Relaxed structures: Al2Se3

In Al2Se3, one Se atom in 24 (site 2 of 4) was replaced by P, As or Sb. All runs used one cell of 40 atoms, in which the atoms and the lattice relaxed.

Al2Se3 (R3), relaxed in r2SCAN (VASP):
{"group": "R3", "cell": {"a": 6.702, "c": 19.283}, "sites": [["Al", "3a", 0, 0, 0.6452], ["Al", "9b", 0.0005, 0.343, 0.8429], ["Se", "3a", 0, 0, 0.1196], ["Se", "3a", 0, 0, 0.4533], ["Se", "3a", 0, 0, 0.787], ["Se", "9b", 0.0058, 0.3477, 0.6277]]}

P substituting for Se (site 2 of 4) in Al2Se3 (R3), 1 in 24, spin-polarized, relaxed in r2SCAN (VASP):
{"group": "R3", "cell": {"a": 13.349, "c": 19.281}, "sites": [["Al", "3a", 0, 0, 0.6589], ["Al", "9b", 0.0004, 0.501, 0.6457], ["Al", "9b", 0.0051, 0.3382, 0.5085], ["Al", "9b", 0.0057, 0.8391, 0.5103], ["Al", "9b", 0.1621, 0.1618, 0.8394], ["Al", "9b", 0.1674, 0.1622, 0.1755], ["P", "3a", 0, 0, 0.787], ["Se", "3a", 0, 0, 0.1193], ["Se", "3a", 0, 0, 0.4533], ["Se", "9b", 0.0001, 0.5, 0.4531], ["Se", "9b", 0.001, 0.5006, 0.1199], ["Se", "9b", 0.0063, 0.3383, 0.294], ["Se", "9b", 0.0086, 0.8381, 0.294], ["Se", "9b", 0.1638, 0.672, 0.2954], ["Se", "9b", 0.1663, 0.8325, 0.1204], ["Se", "9b", 0.1675, 0.1602, 0.9598]]}

P substituting for Se (site 2 of 4) in Al2Se3 (R3), 1 in 24, spin-polarized, relaxed in PBEsol (VASP):
{"group": "R3", "cell": {"a": 13.214, "c": 19.123}, "sites": [["Al", "3a", 0, 0, 0.6579], ["Al", "9b", 0.0006, 0.5013, 0.6449], ["Al", "9b", 0.0058, 0.3379, 0.5089], ["Al", "9b", 0.0065, 0.8389, 0.5106], ["Al", "9b", 0.1628, 0.1612, 0.8402], ["Al", "9b", 0.166, 0.1614, 0.1757], ["P", "3a", 0, 0, 0.7863], ["Se", "3a", 0, 0, 0.1154], ["Se", "3a", 0, 0, 0.4516], ["Se", "9b", 0.0004, 0.5004, 0.4519], ["Se", "9b", 0.0009, 0.5007, 0.1164], ["Se", "9b", 0.0098, 0.3417, 0.2957], ["Se", "9b", 0.0121, 0.8422, 0.2957], ["Se", "9b", 0.1597, 0.6713, 0.297], ["Se", "9b", 0.1665, 0.8325, 0.1193], ["Se", "9b", 0.1686, 0.157, 0.962]]}

As substituting for Se (site 2 of 4) in Al2Se3 (R3), 1 in 24, spin-polarized, relaxed in r2SCAN (VASP):
{"group": "R3", "cell": {"a": 13.382, "c": 19.351}, "sites": [["Al", "3a", 0, 0, 0.6552], ["Al", "9b", 0.0049, 0.839, 0.5091], ["Al", "9b", 0.0052, 0.3385, 0.5088], ["Al", "9b", 0.1659, 0.8323, 0.9793], ["Al", "9b", 0.1662, 0.1654, 0.8409], ["Al", "9b", 0.1667, 0.162, 0.1758], ["As", "3a", 0, 0, 0.7864], ["Se", "3a", 0, 0, 0.1199], ["Se", "3a", 0, 0, 0.4524], ["Se", "9b", 0.0019, 0.5009, 0.1201], ["Se", "9b", 0.0052, 0.338, 0.2938], ["Se", "9b", 0.009, 0.8382, 0.294], ["Se", "9b", 0.1644, 0.6732, 0.2938], ["Se", "9b", 0.1667, 0.8332, 0.1204], ["Se", "9b", 0.1668, 0.8325, 0.7873], ["Se", "9b", 0.1704, 0.1624, 0.9609]]}

As substituting for Se (site 2 of 4) in Al2Se3 (R3), 1 in 24, spin-polarized, relaxed in PBEsol (VASP):
{"group": "R3", "cell": {"a": 13.252, "c": 19.188}, "sites": [["Al", "3a", 0, 0, 0.6539], ["Al", "9b", 0.0054, 0.8388, 0.5094], ["Al", "9b", 0.006, 0.3382, 0.509], ["Al", "9b", 0.1653, 0.1612, 0.176], ["Al", "9b", 0.1657, 0.8322, 0.9786], ["Al", "9b", 0.1671, 0.1651, 0.8419], ["As", "3a", 0, 0, 0.7857], ["Se", "3a", 0, 0, 0.1159], ["Se", "3a", 0, 0, 0.4507], ["Se", "9b", 0.0018, 0.5011, 0.1167], ["Se", "9b", 0.0085, 0.3417, 0.2956], ["Se", "9b", 0.0121, 0.8423, 0.2957], ["Se", "9b", 0.1611, 0.6736, 0.2954], ["Se", "9b", 0.1663, 0.8324, 0.7861], ["Se", "9b", 0.1666, 0.3335, 0.1193], ["Se", "9b", 0.1718, 0.1596, 0.9631]]}

Sb substituting for Se (site 2 of 4) in Al2Se3 (R3), 1 in 24, spin-polarized, relaxed in r2SCAN (VASP):
{"group": "R3", "cell": {"a": 13.463, "c": 19.532}, "sites": [["Al", "3a", 0, 0, 0.6475], ["Al", "9b", 0.0001, 0.3279, 0.8426], ["Al", "9b", 0.0027, 0.8391, 0.5065], ["Al", "9b", 0.1591, 0.6685, 0.5112], ["Al", "9b", 0.1649, 0.1615, 0.1765], ["Al", "9b", 0.1667, 0.8316, 0.9799], ["Sb", "3a", 0, 0, 0.7854], ["Se", "3a", 0, 0, 0.1209], ["Se", "3a", 0, 0, 0.4502], ["Se", "9b", 0.0007, 0.4991, 0.787], ["Se", "9b", 0.0008, 0.3298, 0.6268], ["Se", "9b", 0.0042, 0.502, 0.1208], ["Se", "9b", 0.0089, 0.8389, 0.2939], ["Se", "9b", 0.1661, 0.6754, 0.6299], ["Se", "9b", 0.1666, 0.6768, 0.2899], ["Se", "9b", 0.1671, 0.8302, 0.7893]]}

Sb substituting for Se (site 2 of 4) in Al2Se3 (R3), 1 in 24, spin-polarized, relaxed in PBEsol (VASP):
{"group": "R3", "cell": {"a": 13.34, "c": 19.344}, "sites": [["Al", "3a", 0, 0, 0.6461], ["Al", "9b", 0.0028, 0.8386, 0.5067], ["Al", "9b", 0.0063, 0.3387, 0.5095], ["Al", "9b", 0.1595, 0.6701, 0.5122], ["Al", "9b", 0.1635, 0.1606, 0.1765], ["Al", "9b", 0.1664, 0.8312, 0.9792], ["Sb", "3a", 0, 0, 0.785], ["Se", "3a", 0, 0, 0.1168], ["Se", "3a", 0, 0, 0.4484], ["Se", "9b", 0.0009, 0.4989, 0.7858], ["Se", "9b", 0.0019, 0.3273, 0.6286], ["Se", "9b", 0.0042, 0.5022, 0.1174], ["Se", "9b", 0.0119, 0.8429, 0.2955], ["Se", "9b", 0.1645, 0.6791, 0.2915], ["Se", "9b", 0.1664, 0.8302, 0.7882], ["Se", "9b", 0.1674, 0.6804, 0.6323]]}
